Crystal record: ZrMo2IrSi4 (Pm)

ZrMo2IrSi4 was derived from ZrTi2IrSi4 (Pm; itself made from TiSi by substitution) by replacing Ti by Ta, then replacing Ta by Mo.

How was it computed?
The geometry is from PBEsol (GPAW, 550 eV cutoff) under symmetry constraints. Single-point runs followed with r2SCAN (VASP) and LDA (VASP). Values from the machine-learned potential PET-OMat-S follow a separate relaxation.

Computing times, on virtual CPUs of a shared server
Method | k-points | One run
PBEsol (GPAW) | 8×10×6 | 4.2 min on 8 CPUs
LDA (VASP) | 8×10×6 | not given
r2SCAN (VASP) | 8×10×6 | not given
PET-OMat-S | n/a | under 1 s on 1 CPU
One run is the wall time to compute the 8-atom cell from scratch, at fixed geometry with those k-points, plus any analysis of its bands, orbitals and charges, which differs between methods.

The density of states is a broadened average over interpolated bands, and can be 20% or more from the value at the Fermi level itself. The spins were started parallel, and another order may lie lower.

What does the calculation predict?
Property | Method and value
Formation energy (eV/atom) | PBEsol gives −0.440, PET-OMat-S gives −0.406
Spin moment per atom (μB) | PBEsol gives 0.07, r2SCAN gives 0.11, LDA gives 0.05
Volume per atom (Å³) | PBEsol gives 14.67, PET-OMat-S gives 15.00
Bulk modulus (GPa) | PET-OMat-S gives 184
Density of states at E_F (states/eV per atom) | PBEsol gives 0.68, r2SCAN gives 0.50, LDA gives 0.75

It has no band gap in PBEsol.

What is known of its stability?
At 0 K, PET-OMat-S finds it unstable, with imaginary vibration in a supercell of 64 atoms (down to 30i cm⁻¹).

Where are the atoms?
The crystal is monoclinic (Pm). Its primitive cell in extended XYZ format, in Å:
8
Lattice="0 0.1744 4.91 3.9756 0 0 0 6.0151 0.1138" pbc="T T T"
Si 1.988 3.296 4.312
Si 0 2.637 0.949
Si 0 6.008 1.804
Si 1.988 0.528 2.993
Mo 1.988 4.266 1.915
Mo 0 2.047 3.355
Zr 0 5.111 4.337
Ir 1.988 0.864 0.431